Relaxed structures: Ta2TiC3

Films of Ta2TiC3 were cut with (001) or (010) faces. Each has the bulk's composition, and bare surfaces. Indices refer to the conventional cell of the ordered crystal (Immm). On the cubic axes of the simpler crystal in which Ti and Ta aren't told apart, (001) is of the type {110} and (010) is of the type {100}. The in-plane lattice was held at the bulk's, and all atoms relaxed.

The (010) surface of Ta2TiC3 (Immm), 8.9 Å film, relaxed in PBE (GPAW):
24
Lattice="9.4075 0 0 0 3.136 0 0 0 19.6548" pbc="T T F"
C 0 0 6.438
C 3.147 0 6.475
C 6.261 0 6.475
Ta 1.569 1.568 6.626
Ti 4.704 1.568 6.611
Ta 7.838 1.568 6.626
C 1.545 1.568 8.676
C 4.704 1.568 8.694
C 7.862 1.568 8.676
Ti 0 0 8.77
Ta 3.172 0 8.769
Ta 6.236 0 8.769
Ta 1.532 1.568 10.886
Ti 4.704 1.568 10.885
Ta 7.876 1.568 10.886
C 0 0 10.96
C 3.158 0 10.979
C 6.249 0 10.979
Ti 0 0 13.044
Ta 3.134 0 13.029
Ta 6.273 0 13.029
C 1.557 1.568 13.179
C 4.704 1.568 13.217
C 7.851 1.568 13.179
